Monoclinic Li2Tl2STe3 from first principles

Li2Tl2STe3 was built from Li2In2STe3 (C2) by replacing In by Tl.

Structure relaxed by r2SCAN in our DFT code. Also run on that structure: the hybrid HSE06 (VASP). Relaxed separately: PBEsol (our DFT code).

Computing times, on virtual CPUs of a shared AMD EPYC server
Method | k-points | One run
r2SCAN (our DFT code) | 5×5×5 | 1.9 min on 1 CPU
PBEsol (our DFT code) | 5×5×5 | 79 s on 1 CPU
r2SCAN+D3(BJ)-ATM (our DFT code) | 5×5×5 | 53 s on 1 CPU
DD-r2SCANH (VASP) | 3×3×3 | not given
HSE06 (VASP) | 3×3×3 | not given
One run is the wall time to compute the 8-atom cell from scratch, at fixed geometry with those k-points, plus any analysis of its bands, orbitals and charges, which differs between methods. One run of DD-r2SCANH (VASP) leaves out the run for its permittivity. Semilocal runs correct the energies, forces and stresses of HSE06 (VASP) for a coarse k-mesh, and a single run's time leaves them out.

Spin-orbit coupling is left out of the properties listed below, though the crystal holds Te and Tl. The formation energy's elemental references include the S8 molecule. The HSE06 k-mesh is coarse, which can put its gap about 0.05 eV off.

The crystal is monoclinic (C2). Its primitive cell in POSCAR format:
Li2Tl2STe3
1.0
6.9602 -3.2052 0.0262
6.9602 3.2052 0.0262
-2.7023 0 5.6233
Li S Tl Te
2 1 2 3
Direct
0.1063 0.1085 0.8227
0.8915 0.8937 0.1773
0.7739 0.2261 0.5
0.6675 0.581 0.3826
0.419 0.3325 0.6174
0.2689 0.7311 0
0.5324 0.964 0.7797
0.036 0.4676 0.2203

Li has 1 S at 2.40 and 3 Te at 2.78 to 2.81 Å; Tl has 1 S at 2.61 and 3 Te at 2.85 to 2.87 Å.

At 0 K, r2SCAN finds no imaginary vibration at the zone centre.

Band gap (eV): r2SCAN gives 0.93, HSE06 gives 1.29, PBEsol gives 0.60
Formation energy (eV/atom): r2SCAN gives −0.604, PBEsol gives −0.458
Volume per atom (Å³): r2SCAN gives 31.42, PBEsol gives 30.42
Bulk modulus (GPa): PBEsol gives 27
Harmonic-mean electron mass (m_e): r2SCAN gives 0.199, HSE06 gives 0.205, PBEsol gives 0.141
Harmonic-mean hole mass (m_e): r2SCAN gives 0.30, HSE06 gives 0.32, PBEsol gives 0.21

In r2SCAN the gap is direct; the valence edge is mainly Te p; the conduction edge is mainly Te p and Tl s.